Computed properties of Na2ScSbSe4 (P2/m)

The starting structure is a calculated one from the Alexandria database (agm004822821).

Method
r2SCAN: meta-GGA DFT (our DFT code), gave the structure
HSE06: hybrid DFT (VASP), at the r2SCAN geometry
PBEsol: plane-wave DFT (our DFT code), relaxed for itself
MACE-MPA-0: machine-learned potential, relaxed for itself

Computing times, on virtual CPUs of a shared AMD EPYC server
Method | k-points | One run
r2SCAN (our DFT code) | 4×6×4 | 58 s on 1 CPU
PBEsol (our DFT code) | 4×6×4 | 36 s on 1 CPU
revTPSS (VASP) | 4×6×4 | not given
MS0 (VASP) | 4×6×4 | not given
DD-r2SCANH (VASP) | 2×4×2 | not given
HSE06 (VASP) | 2×4×2 | not given
MACE-MPA-0 | n/a | under 1 s on 1 CPU
One run is the wall time to compute the 8-atom cell from scratch, at fixed geometry with those k-points, plus any analysis of its bands, orbitals and charges, which differs between methods. One run of DD-r2SCANH (VASP) leaves out the run for its permittivity.

Spin-orbit coupling is left out of the properties listed below, though the crystal holds Sb.

Structure
data_Na2ScSbSe4
_symmetry_space_group_name_H-M 'P2/m'
_symmetry_Int_Tables_number 10
_cell_length_a 7.044
_cell_length_b 4.021
_cell_length_c 7.28
_cell_angle_alpha 90
_cell_angle_beta 108.45
_cell_angle_gamma 90
loop_
_atom_site_label
_atom_site_fract_x
_atom_site_fract_y
_atom_site_fract_z
Na1 0 0 0
Na2 0.5 0.5 0
Sc1 0 0.5 0.5
Se1 0.2302 0 0.7207
Se2 0.244 0.5 0.2719
Sb1 0.5 0 0.5

Na has 6 Se at 2.96 to 3.07 Å; Sc has 6 Se at 2.74 to 2.76 Å; Sb has 6 Se at 2.85 to 2.86 Å.

Stability
At 0 K, r2SCAN finds no imaginary vibration at the zone centre.

Properties
Property | Method and value
Band gap (eV) | r2SCAN gives 1.54, HSE06 gives 1.81, PBEsol gives 1.20
Formation energy (eV/atom) | r2SCAN gives −1.283, PBEsol gives −1.109, MACE-MPA-0 gives −1.124
Volume per atom (Å³) | r2SCAN gives 24.45, PBEsol gives 23.95, MACE-MPA-0 gives 25.00
Mean static permittivity | r2SCAN gives 30.5
Bulk modulus (GPa) | PBEsol gives 42, MACE-MPA-0 gives 38
Long-wavelength refractive index | r2SCAN gives 2.88

In r2SCAN the valence edge is mainly Se p.